Computed properties of Rb2PbSeSO6 (R-3m)

Rb2PbSeSO6 was derived from Rb2CdSe2O6 (R-3m) by replacing 50% of the Se by S in an ordered pattern, then rearranging the S and Se atoms into a pattern of space group R-3m, then replacing Cd by Pb.

How was it computed?
We optimised the atoms and lattice with plane-wave r2SCAN in VASP, keeping the symmetry. We then ran the hybrid HSE06 (VASP) on the result. For comparison we relaxed it with PBEsol (VASP).

Computing times, on virtual CPUs of a shared server
Method | k-points | One run
r2SCAN (VASP) | 4×4×4 | 5.9 min on 16 CPUs
PBEsol (VASP) | 4×4×4 | 3.3 min on 4 CPUs
LAK (VASP) | 4×4×4 | 13 min on 8 CPUs
HSE06 (VASP) | 2×2×2 | 14 min on 4 CPUs
One run is the wall time to compute the 22-atom cell from scratch, at fixed geometry with those k-points, plus any analysis of its bands, orbitals and charges, which differs between methods.

Spin-orbit coupling is left out of the properties listed below, though the crystal holds Pb. The formation energy's elemental references include the S8 molecule.

Where are the atoms?
{"space_group": "R-3m (No. 166, hexagonal axes)", "abc_angstrom": [5.861, 5.861, 40.665], "angles": [90, 90, 120], "sites": [["O", "18h", 0.0555, 0.5278, 0.1254], ["O", "18h", 0.3043, 0.1521, 0.0413], ["S", "6c", 0, 0, 0.4439], ["Se", "6c", 0, 0, 0.0591], ["Rb", "6c", 0, 0, 0.151], ["Rb", "6c", 0, 0, 0.351], ["Pb", "6c", 0, 0, 0.2507]]}

What does the calculation predict?
Band gap (eV): r2SCAN gives 3.68, HSE06 gives 4.53, PBEsol gives 3.09
Formation energy (eV/atom): PBEsol gives −1.477
Volume per atom (Å³): r2SCAN gives 18.33, PBEsol gives 18.19
Harmonic-mean electron mass (m_e): r2SCAN gives 0.486, PBEsol gives 0.469

In r2SCAN the gap is nearly direct; the valence edge is mainly O p; the conduction edge is mainly Pb p and O s. Local-orbital PBE in the program CP2K disagrees on the volume per atom, giving 19.63 Å³.

What is known of its stability?
At 0 K, the machine-learned potential SevenNet-0 finds no imaginary vibration at the zone centre.